Trigonal Mg2Co2Ta2O9 from first principles

The starting structure is that of Mn2Zn2Nb2O9 (P3c1), with Mn replaced by Co, Nb replaced by Ta, and Zn replaced by Mg.

VASP relaxed the atoms and the lattice in PBE+U, with PBE PAW potentials (O, Mg, Co, Ta_pv), a 520 eV cutoff, Gaussian smearing of 0.05 eV, U = 3.32 eV on Co d and 5×5×2 k-points along the computed cell's own vectors. r2SCAN was run once at that geometry, with no U, from the same starting spins. The spins are collinear and spin–orbit coupling is left out, so no moment has an orbital part. An atom's moment is the part within a sphere round it, so the atoms' moments needn't add up to the cell's. In a test, such moments on V to Ni lay typically 0.2 to 0.4 μB from measured ordered moments. In a test, a search of spin orders like the one below ended with antiparallel spins for three in four known antiferromagnets, and with parallel ones for seven in eight ferromagnets.

Computing times, on virtual CPUs of a shared server
Method | k-points | Work | Runs | Total CPU time
PBE+U (VASP) | 5×5×2 | 1 cell of 30 atoms, relaxed | 4 | 95 min
r2SCAN (VASP) | 5×5×2 | 1 cell of 30 atoms, fixed geometry | 1 | 58 min
A total includes any relaxation, mostly from another method's geometry, and further runs for band edges, spin states, other properties or references, whose cells and meshes can differ.

The PBE+U formation energy is against the pure elements, each relaxed by the same method but with no U on Co. It includes the fitted corrections of Wang et al. (2021) that the Materials Project uses: −0.687 eV for each O and −1.638 eV for each Co. In a test on known compounds, such values lay typically 0.05 eV per atom from measured enthalpies, and over 0.18 in one case of ten. It doesn't show whether the crystal is stable against other compounds.

Property | Method and value
Net spin moment of the 30-atom cell | PBE+U gives 12.00 μB, r2SCAN gives 12.00 μB
Formation energy | PBE+U gives −2.757 eV/atom
Volume | PBE+U gives 11.12 Å³ per atom

In PBE+U the state given has parallel spins, and a gap at the computed k-points. Its spins started with sizes of 4 μB on Co. The crystal was first relaxed from a start with parallel spins, and two other patterns of signs were then tried at that geometry. The first state is the one given. The nearest other had antiparallel spins that cancel, and lay within 1 meV per atom of Co of it, above or below. So small a difference leaves the true order open. The relaxation kept the symmetry of the atoms and their starting spins. Any distortions of under 0.02 Å were then averaged out. The crystal started in the space group P3c1 and ended in P-3c1.

The crystal is trigonal (P-3c1). Its 30-atom cell in POSCAR format:
Mg2Co2Ta2O9
1.0
5.2159 0 0
-2.6079 4.5171 0
0 0 14.1647
O Mg Co Ta
18 4 4 4
Direct
0.6828 0.6539 0.5882
0 0.7115 0.753
0.6539 0.971 0.4179
0.3172 0.3461 0.4179
0.971 0.3172 0.5882
0.7115 0.7115 0.253
0.029 0.3461 0.9179
0.3461 0.029 0.5882
0.3461 0.3172 0.0882
0.029 0.6828 0.4179
0.6539 0.6828 0.9179
0.6828 0.029 0.0882
0.7115 0 0.753
0.2885 0.2885 0.753
0.2885 0 0.253
0.971 0.6539 0.0882
0 0.2885 0.253
0.3172 0.971 0.9179
0.6667 0.3333 0.6937
0.3333 0.6667 0.3123
0.3333 0.6667 0.8123
0.6667 0.3333 0.1937
0.3333 0.6667 0.0205
0.3333 0.6667 0.5205
0.6667 0.3333 0.9856
0.6667 0.3333 0.4856
0 0 0.6461
0 0 0.1461
0 0 0.8599
0 0 0.3599

Spin moments in μB, in the same order of atoms:
PBE+U: 0.05 0.00 0.05 0.05 0.05 0.00 0.05 0.05 0.05 0.05 0.05 0.05 0.00 0.00 0.00 0.05 0.00 0.05 0.00 0.00 0.00 0.00 2.73 2.73 2.73 2.73 0.05 0.05 0.05 0.05
r2SCAN: 0.06 0.00 0.06 0.06 0.06 0.00 0.06 0.06 0.06 0.06 0.06 0.06 0.00 0.00 0.00 0.06 0.00 0.06 0.00 0.00 0.00 0.00 2.69 2.69 2.69 2.69 0.06 0.06 0.06 0.06